Al2B2PN3 (P-6m2)

This crystal was modelled from BN (P-6m2) by replacing 50% of the B by Al in an ordered pattern, then replacing 25% of the N by P in an ordered pattern.

How was it computed?
rVV10: plane-wave DFT (VASP), gave the structure

Computing times, on virtual CPUs of a shared Intel Xeon (Granite Rapids) server
Method | k-points | One run
rVV10 (VASP) | 16×16×3 | not given
r2SCAN (our DFT code) | 16×16×3 | 33 s on 1 CPU
One run is the wall time to compute the 8-atom cell from scratch, at fixed geometry with those k-points, plus any analysis of its bands, orbitals and charges, which differs between methods.

An atom moved by 0.9 Å as the cell relaxed, so its bonds may not be those that it was built with. The cell's proportions changed by 60% as it relaxed. Its cell repeats the parent's along one axis only, so it is a superlattice, whose gap and energy can be far from those of a well-mixed alloy. A machine-learned potential finds that this structure, once disturbed, distorts and gains at least 1527 meV per atom. The density of states is a broadened average over interpolated bands, and can be 20% or more from the value at the Fermi level itself. The formation energy's elemental references include orthorhombic P. The geometry comes from the rVV10 functional, which tends to make lattice constants too large, by up to about 3%.

Where are the atoms?
The crystal is hexagonal (P-6m2). Its primitive cell in JSON:
{"lattice_angstrom": [[3.4538, 0.0, 0.0], [-1.7269, 2.9911, 0.0], [0.0, 0.0, 9.7496]], "species": ["Al", "Al", "B", "B", "P", "N", "N", "N"], "fractional": [[0.0, 0.0, 0.0], [0.0, 0.0, 0.5], [0.3333, 0.6667, 0.3402], [0.3333, 0.6667, 0.6598], [0.3333, 0.6667, 0.0], [0.3333, 0.6667, 0.5], [0.6667, 0.3333, 0.3244], [0.6667, 0.3333, 0.6756]]}

What does the calculation predict?
Property | rVV10
Formation energy (eV/atom) | 0.861
Volume per atom (Å³) | 12.59
Density of states within 0.4 eV of E_F (states/eV per atom) | 0.09

It has no band gap in rVV10. Local-orbital LDA in the program CP2K disagrees on the volume per atom, giving 11.36 Å³.

What is known of its stability?
At 0 K, local-orbital LDA in the program CP2K finds it unstable, with imaginary vibration at the zone centre (down to 413i cm⁻¹). In rVV10 it is unstable against its elements.